Computed properties of RbSbP2 (Fd-3m)

This crystal was derived from CsSbP2 (Fd-3m; itself made from CsNbN2 by substitution) by replacing Cs by Rb.

The geometry is from PBE (GPAW, 550 eV cutoff) under symmetry constraints. Values from the machine-learned potential SevenNet-l3i5 and LDA (VASP) follow a separate relaxation.

Computing times, on virtual CPUs of a shared server
Method | k-points | One run
PBE (GPAW) | 6×6×6 | 6.8 min on 2 CPUs
LDA (VASP) | 6×6×6 | not given
r2SCAN (VASP) | 6×6×6 | not given
SevenNet-l3i5 | n/a | under 1 s on 1 CPU
One run is the wall time to compute the 8-atom cell from scratch, at fixed geometry with those k-points, plus any analysis of its bands, orbitals and charges, which differs between methods.

A machine-learned potential finds that this structure, once disturbed, distorts and gains at least 650 meV per atom. The density of states is a broadened average over interpolated bands, and can be 20% or more from the value at the Fermi level itself. The formation energy's elemental references include orthorhombic P. The k-mesh alone can make changes of about 3% in the density of states, so its trend here is hardly resolved.

Property | Method and value
Formation energy (eV/atom) | PBE gives 0.489, SevenNet-l3i5 gives 0.521, LDA gives 0.639
Volume per atom (Å³) | PBE gives 47.35, SevenNet-l3i5 gives 42.99, LDA gives 45.24
Bulk modulus (GPa) | SevenNet-l3i5 gives 115
Density of states at E_F (states/eV per atom) | PBE gives 0.96, LDA gives 0.89
Highest phonon at Γ (cm⁻¹) | SevenNet-l3i5 gives 335

It has no band gap in PBE, and the states at the Fermi level are mainly P p.

At 0 K, local-orbital PBEsol in the program CP2K finds it unstable, with imaginary vibration at the zone centre (down to 142i cm⁻¹). In PBE it is unstable against its elements.

The crystal is cubic (Fd-3m). Its primitive cell in POSCAR format:
RbSbP2
1.0
0 5.743 5.743
5.743 0 5.743
5.743 5.743 0
P Sb Rb
4 2 2
Direct
0.625 0.625 0.625
0.125 0.625 0.625
0.625 0.125 0.625
0.625 0.625 0.125
0.75 0.75 0.75
0.5 0.5 0.5
0.25 0.25 0.25
0 0 0